Relaxed structures: HfZrTi2Mn2Ru2

In HfZrTi2Mn2Ru2, every Mn atom was replaced by V, Cr, Fe or Ni. Each began in the structure of HfZrTi2Mn2Ru2, and the atoms and the lattice relaxed within its symmetry.

HfZrTi2Cr2Ru2 (P-4m2), spin-polarized, relaxed in r2SCAN (doubtful):
{"group": "P-4m2", "cell": {"a": 4.492, "c": 6.355}, "sites": [["Cr", "2g", 0, 0.5, 0.2497], ["Hf", "1a", 0, 0, 0], ["Ru", "2g", 0, 0.5, 0.7522], ["Ti", "1b", 0.5, 0.5, 0], ["Ti", "1d", 0, 0, 0.5], ["Zr", "1c", 0.5, 0.5, 0.5]]}

HfZrTi2Fe2Ru2 (P-4m2), relaxed in r2SCAN:
{"group": "P-4m2", "cell": {"a": 4.394, "c": 6.22}, "sites": [["Fe", "2g", 0, 0.5, 0.249], ["Hf", "1a", 0, 0, 0], ["Ru", "2g", 0, 0.5, 0.751], ["Ti", "1b", 0.5, 0.5, 0], ["Ti", "1d", 0, 0, 0.5], ["Zr", "1c", 0.5, 0.5, 0.5]]}

HfZrTi2Ni2Ru2 (P-4m2), relaxed in r2SCAN:
{"group": "P-4m2", "cell": {"a": 4.434, "c": 6.249}, "sites": [["Hf", "1a", 0, 0, 0], ["Ni", "2g", 0, 0.5, 0.2428], ["Ru", "2g", 0, 0.5, 0.7507], ["Ti", "1b", 0.5, 0.5, 0], ["Ti", "1d", 0, 0, 0.5], ["Zr", "1c", 0.5, 0.5, 0.5]]}

HfZrTi2Ni2Ru2 (P-4m2), relaxed in HSE06:
{"group": "P-4m2", "cell": {"a": 4.439, "c": 6.205}, "sites": [["Hf", "1a", 0, 0, 0], ["Ni", "2g", 0, 0.5, 0.2432], ["Ru", "2g", 0, 0.5, 0.7495], ["Ti", "1b", 0.5, 0.5, 0], ["Ti", "1d", 0, 0, 0.5], ["Zr", "1c", 0.5, 0.5, 0.5]]}

HfZrTi2V2Ru2 (P-4m2), held on the lattice of HfZrTi2Mn2Ru2, spin-polarized, relaxed in PBEsol:
{"group": "P-4m2", "cell": {"a": 4.373, "c": 6.183}, "sites": [["Hf", "1a", 0, 0, 0], ["Ru", "2g", 0, 0.5, 0.7515], ["Ti", "1b", 0.5, 0.5, 0], ["Ti", "1d", 0, 0, 0.5], ["V", "2g", 0, 0.5, 0.2515], ["Zr", "1c", 0.5, 0.5, 0.5]]}

HfZrTi2V2Ru2 (P-4m2), held on the lattice of HfZrTi2Mn2Ru2, spin-polarized, relaxed in r2SCAN (doubtful):
{"group": "P-4m2", "cell": {"a": 4.433, "c": 6.274}, "sites": [["Hf", "1a", 0, 0, 0], ["Ru", "2g", 0, 0.5, 0.752], ["Ti", "1b", 0.5, 0.5, 0], ["Ti", "1d", 0, 0, 0.5], ["V", "2g", 0, 0.5, 0.2507], ["Zr", "1c", 0.5, 0.5, 0.5]]}
